Relaxed structures: Ge3Si2

Biaxial strain was applied to Ge3Si2 in the (0001) plane. Positive strain is tensile. Indices refer to the conventional cell of the ordered crystal (R3m). On the cubic axes of the simpler crystal in which Si and Ge aren't told apart, (0001) is of the type {111}. The atoms and the rest of the lattice relaxed, so that the only stress is the imposed one.

Ge3Si2 (R3m), -0.8% biaxial strain in the (0001) plane, relaxed in PBE (VASP):
{"group": "R3m", "cell": {"a": 3.95, "c": 48.883}, "sites": [["Ge", "3a", 0, 0, 0.1508], ["Ge", "3a", 0, 0, 0.2017], ["Ge", "3a", 0, 0, 0.3977], ["Ge", "3a", 0, 0, 0.6011], ["Ge", "3a", 0, 0, 0.749], ["Ge", "3a", 0, 0, 0.7997], ["Si", "3a", 0, 0, 0.3481], ["Si", "3a", 0, 0, 0.5515], ["Si", "3a", 0, 0, 0.951], ["Si", "3a", 0, 0, 0.9994]]}

Ge3Si2 (R3m), -1.6% biaxial strain in the (0001) plane, relaxed in PBE (VASP):
{"group": "R3m", "cell": {"a": 3.918, "c": 49.03}, "sites": [["Ge", "3a", 0, 0, 0.1509], ["Ge", "3a", 0, 0, 0.2016], ["Ge", "3a", 0, 0, 0.3976], ["Ge", "3a", 0, 0, 0.601], ["Ge", "3a", 0, 0, 0.7491], ["Ge", "3a", 0, 0, 0.7996], ["Si", "3a", 0, 0, 0.3482], ["Si", "3a", 0, 0, 0.5516], ["Si", "3a", 0, 0, 0.9511], ["Si", "3a", 0, 0, 0.9993]]}

Ge3Si2 (R3m), -2.4% biaxial strain in the (0001) plane, relaxed in PBE (VASP):
{"group": "R3m", "cell": {"a": 3.886, "c": 49.18}, "sites": [["Ge", "3a", 0, 0, 0.2005], ["Ge", "3a", 0, 0, 0.2508], ["Ge", "3a", 0, 0, 0.3991], ["Ge", "3a", 0, 0, 0.6025], ["Ge", "3a", 0, 0, 0.7985], ["Ge", "3a", 0, 0, 0.849], ["Si", "3a", 0, 0, 0.0007], ["Si", "3a", 0, 0, 0.0488], ["Si", "3a", 0, 0, 0.4483], ["Si", "3a", 0, 0, 0.6517]]}

Ge3Si2 (R3m), -2.4% biaxial strain in the (0001) plane, other dimensions held, relaxed in PBE (VASP):
{"group": "R3m", "cell": {"a": 3.886, "c": 48.745}, "sites": [["Ge", "3a", 0, 0, 0.2005], ["Ge", "3a", 0, 0, 0.2509], ["Ge", "3a", 0, 0, 0.3991], ["Ge", "3a", 0, 0, 0.6024], ["Ge", "3a", 0, 0, 0.7984], ["Ge", "3a", 0, 0, 0.849], ["Si", "3a", 0, 0, 0.0007], ["Si", "3a", 0, 0, 0.0489], ["Si", "3a", 0, 0, 0.4484], ["Si", "3a", 0, 0, 0.6517]]}
